Relaxed structures: WSeTe

In a sheet of WSeTe, one Se atom in 12 was replaced by P, Cl or As. All runs used one cell of 36 atoms, in which the atoms and the in-plane lattice relaxed.

P substituting for Se in a sheet of WSeTe, 1 in 12, spin-polarized, relaxed in r2SCAN:
36
Lattice="-10.317 -5.9565 0 10.317 -5.9565 0 0 0 16.5326" pbc="T T F"
Te 0.01 -9.925 6.545
Te -8.59 -6.941 6.545
Te -5.158 -6.949 6.544
Te 1.719 -6.949 6.544
Te 5.151 -6.941 6.545
Te -3.436 -3.981 6.545
Te -0.003 -3.981 6.545
Te 6.868 -3.969 6.545
Te -1.719 -0.993 6.522
Te -1.719 -6.957 6.55
Te -6.871 -3.967 6.55
Te 3.432 -3.967 6.55
W -6.874 -7.936 8.399
W -3.447 -7.942 8.399
W 0.008 -7.941 8.399
W 3.435 -7.936 8.399
W -8.588 -4.959 8.401
W -5.155 -4.971 8.399
W -1.719 -4.974 8.401
W 1.716 -4.971 8.399
W 5.15 -4.959 8.401
W 8.597 -4.964 8.397
W -3.439 -1.985 8.397
W 0 -1.985 8.397
P -1.719 -0.993 9.743
Se 0.006 -9.929 10.002
Se -1.719 -6.959 10.004
Se -8.596 -6.943 10.002
Se -5.158 -6.949 10.009
Se 1.719 -6.949 10.009
Se 5.157 -6.943 10.002
Se -6.869 -3.966 10.004
Se -3.435 -3.975 10.002
Se -0.004 -3.975 10.002
Se 3.43 -3.966 10.004
Se 6.872 -3.973 10.002

P substituting for Se in a sheet of WSeTe, 1 in 12, spin-polarized, relaxed in PBEsol:
36
Lattice="-10.156 -5.8636 0 10.156 -5.8636 0 0 0 16.5326" pbc="T T F"
Te 0.009 -9.77 6.529
Te -8.457 -6.835 6.529
Te -5.078 -6.841 6.527
Te -1.693 -6.847 6.534
Te 1.693 -6.841 6.527
Te 5.071 -6.835 6.529
Te -6.765 -3.906 6.534
Te -3.383 -3.918 6.529
Te -0.002 -3.918 6.529
Te 3.38 -3.906 6.534
Te 6.762 -3.906 6.529
Te -1.693 -0.977 6.515
W -1.693 -10.746 8.4
W -6.765 -7.812 8.4
W -3.394 -7.816 8.4
W 0.008 -7.816 8.4
W 3.38 -7.812 8.4
W -8.456 -4.882 8.401
W -5.075 -4.895 8.4
W -1.693 -4.895 8.401
W 1.69 -4.895 8.4
W 5.071 -4.882 8.401
W -3.389 -1.957 8.4
W 0.003 -1.957 8.4
P -1.693 -0.977 9.768
Se 0.006 -9.773 10.016
Se -1.693 -6.85 10.017
Se -8.461 -6.835 10.016
Se -5.078 -6.841 10.024
Se 1.693 -6.841 10.024
Se 5.075 -6.835 10.016
Se -6.763 -3.904 10.017
Se -3.382 -3.914 10.016
Se -0.004 -3.914 10.016
Se 3.377 -3.904 10.017
Se 6.764 -3.91 10.016

Cl substituting for Se in a sheet of WSeTe, 1 in 12, relaxed in r2SCAN:
36
Lattice="-10.3326 -5.9655 0 10.3326 -5.9655 0 0 0 16.5326" pbc="T T F"
Te -3.442 -9.938 6.535
Te -0.002 -9.938 6.535
Te 5.163 -6.964 6.535
Te -3.449 -3.977 6.535
Te 0.005 -3.977 6.535
Te 1.725 -0.999 6.535
Te -5.166 -6.96 6.564
Te -1.722 -6.954 6.559
Te 1.722 -6.96 6.564
Te -6.893 -3.98 6.559
Te 3.449 -3.98 6.559
Te -1.722 -0.994 6.569
W -1.722 -10.888 8.379
W -3.434 -7.971 8.399
W -0.01 -7.971 8.399
W 3.464 -7.954 8.399
W -8.635 -4.985 8.392
W -5.156 -4.954 8.399
W 1.712 -4.954 8.399
W 5.191 -4.985 8.392
W -1.722 -4.943 8.392
W -3.487 -2.013 8.379
W 0.042 -2.013 8.379
W 3.424 -1.988 8.399
Cl -1.722 -0.994 9.87
Se -0.004 -9.946 10.003
Se -5.166 -6.96 9.983
Se 1.722 -6.96 9.983
Se 5.171 -6.961 10.003
Se -1.722 -6.946 9.986
Se -6.9 -3.984 9.986
Se -3.443 -3.972 10.003
Se -0.001 -3.972 10.003
Se 3.456 -3.984 9.986
Se 6.892 -3.981 10.003
Se 1.717 -0.996 10.003

Cl substituting for Se in a sheet of WSeTe, 1 in 12, relaxed in PBEsol:
36
Lattice="-10.127 -5.8468 0 10.127 -5.8468 0 0 0 16.5326" pbc="T T F"
Te -3.372 -9.743 6.5
Te -0.003 -9.743 6.5
Te -5.064 -6.821 6.544
Te -1.688 -6.816 6.541
Te 1.688 -6.821 6.544
Te 5.064 -6.825 6.5
Te -6.756 -3.9 6.541
Te -3.379 -3.896 6.5
Te 0.003 -3.896 6.5
Te 3.38 -3.9 6.541
Te -1.688 -0.974 6.534
Te 1.688 -0.978 6.5
W -1.688 -10.66 8.381
W -3.366 -7.83 8.404
W -0.01 -7.83 8.404
W 3.411 -7.787 8.404
W -8.482 -4.897 8.395
W 5.107 -4.897 8.395
W -5.038 -4.846 8.404
W -1.688 -4.822 8.395
W 1.663 -4.846 8.404
W -3.427 -1.979 8.381
W 0.051 -1.979 8.381
W 3.341 -1.94 8.404
Cl -1.688 -0.974 9.851
Se -0.007 -9.752 10.041
Se -5.064 -6.821 10.003
Se -1.688 -6.803 10.002
Se 1.688 -6.821 10.003
Se 5.073 -6.824 10.041
Se -6.767 -3.907 10.002
Se -3.373 -3.889 10.041
Se -0.003 -3.889 10.041
Se 3.392 -3.907 10.002
Se 6.758 -3.905 10.041
Se 1.679 -0.977 10.041

As substituting for Se in a sheet of WSeTe, 1 in 12, relaxed in r2SCAN:
36
Lattice="-10.3345 -5.9666 0 10.3345 -5.9666 0 0 0 16.5326" pbc="T T F"
Te 0.008 -9.944 6.544
Te -8.608 -6.954 6.544
Te -5.167 -6.961 6.534
Te -1.722 -6.967 6.539
Te 1.722 -6.961 6.534
Te 5.163 -6.954 6.544
Te -6.885 -3.975 6.539
Te -3.441 -3.985 6.544
Te -0.004 -3.985 6.544
Te 3.44 -3.975 6.539
Te 6.882 -3.977 6.544
Te -1.722 -0.994 6.567
W -1.722 -10.92 8.406
W -6.882 -7.951 8.388
W -3.453 -7.951 8.388
W 0.008 -7.951 8.388
W 3.437 -7.951 8.388
W -8.596 -4.963 8.396
W -5.167 -4.981 8.388
W -1.722 -4.99 8.396
W 1.722 -4.981 8.388
W 5.152 -4.963 8.396
W -3.461 -1.998 8.406
W 0.016 -1.998 8.406
As -1.722 -0.994 9.926
Se -3.46 -9.934 9.993
Se 0.015 -9.934 9.993
Se -8.596 -6.953 9.993
Se -5.167 -6.961 9.995
Se -1.722 -6.975 9.994
Se 1.722 -6.961 9.995
Se 5.151 -6.953 9.993
Se -6.878 -3.971 9.994
Se -3.446 -3.996 9.993
Se 0.001 -3.996 9.993
Se 3.433 -3.971 9.994

As substituting for Se in a sheet of WSeTe, 1 in 12, relaxed in PBEsol:
36
Lattice="-10.142 -5.8555 0 10.142 -5.8555 0 0 0 16.5326" pbc="T T F"
Te -3.378 -9.758 6.521
Te -0.003 -9.758 6.521
Te -5.071 -6.831 6.521
Te -1.69 -6.827 6.529
Te 1.69 -6.831 6.521
Te 5.072 -6.834 6.521
Te -6.766 -3.906 6.529
Te -3.383 -3.902 6.521
Te 0.002 -3.902 6.521
Te 3.385 -3.906 6.529
Te -1.69 -0.976 6.493
Te 1.69 -0.979 6.521
W -6.761 -7.805 8.39
W -3.383 -7.808 8.39
W 0.002 -7.808 8.39
W 3.38 -7.805 8.39
W -8.462 -4.885 8.389
W -5.069 -4.881 8.39
W -1.69 -4.868 8.389
W 1.689 -4.881 8.39
W 5.081 -4.885 8.389
W 8.452 -4.915 8.383
W -3.35 -1.934 8.383
W -0.03 -1.934 8.383
Se -0.015 -9.771 10.009
Se -5.071 -6.831 10.016
Se -1.69 -6.825 10.009
Se 1.69 -6.831 10.016
Se 5.089 -6.838 10.009
Se -6.767 -3.907 10.009
Se -3.377 -3.885 10.009
Se -0.003 -3.885 10.009
Se 3.387 -3.907 10.009
Se 6.776 -3.916 10.009
Se 1.672 -0.983 10.009
As -1.69 -0.976 10.087
